Relaxed structures: Cu2PbO2

Shear strain was applied to Cu2PbO2 between [100] and [010]. The strain is the decrease of the right angle between them, in hundredths of a radian. Only the atoms relaxed in the strained cells.

Cu2PbO2 (C2/c), +2.25% shear strain between [100] and [010], relaxed in PBE (VASP):
{"group": "P-1", "cell": {"a": 5.848, "b": 5.981, "c": 6.105, "alpha": 118.44, "beta": 117.72, "gamma": 91.32}, "sites": [["Cu", "1b", 0, 0, 0.5], ["Cu", "1d", 0.5, 0, 0], ["Cu", "1e", 0.5, 0.5, 0], ["Cu", "1f", 0.5, 0, 0.5], ["O", "2i", 0.1481, 0.008, 0.2908], ["O", "2i", 0.4977, 0.3512, 0.207], ["Pb", "2i", 0.1239, 0.3725, 0.248]]}

Cu2PbO2 (C2/c), +4.5% shear strain between [100] and [010], relaxed in PBE (VASP):
{"group": "P-1", "cell": {"a": 5.781, "b": 6.048, "c": 6.105, "alpha": 118.8, "beta": 117.35, "gamma": 91.32}, "sites": [["Cu", "1b", 0, 0, 0.5], ["Cu", "1d", 0.5, 0, 0], ["Cu", "1e", 0.5, 0.5, 0], ["Cu", "1f", 0.5, 0, 0.5], ["O", "2i", 0.1479, 0.0107, 0.2899], ["O", "2i", 0.4991, 0.6492, 0.7941], ["Pb", "2i", 0.1221, 0.3708, 0.246]]}

Cu2PbO2 (C2/c), +6.75% shear strain between [100] and [010], relaxed in PBE (VASP):
{"group": "P-1", "cell": {"a": 5.715, "b": 6.106, "c": 6.114, "alpha": 119.16, "beta": 91.33, "gamma": 116.99}, "sites": [["Cu", "1c", 0, 0.5, 0], ["Cu", "1d", 0.5, 0, 0], ["Cu", "1e", 0.5, 0.5, 0], ["Cu", "1f", 0.5, 0, 0.5], ["O", "2i", 0.1477, 0.2891, 0.0134], ["O", "2i", 0.496, 0.7955, 0.6496], ["Pb", "2i", 0.1203, 0.2439, 0.369]]}
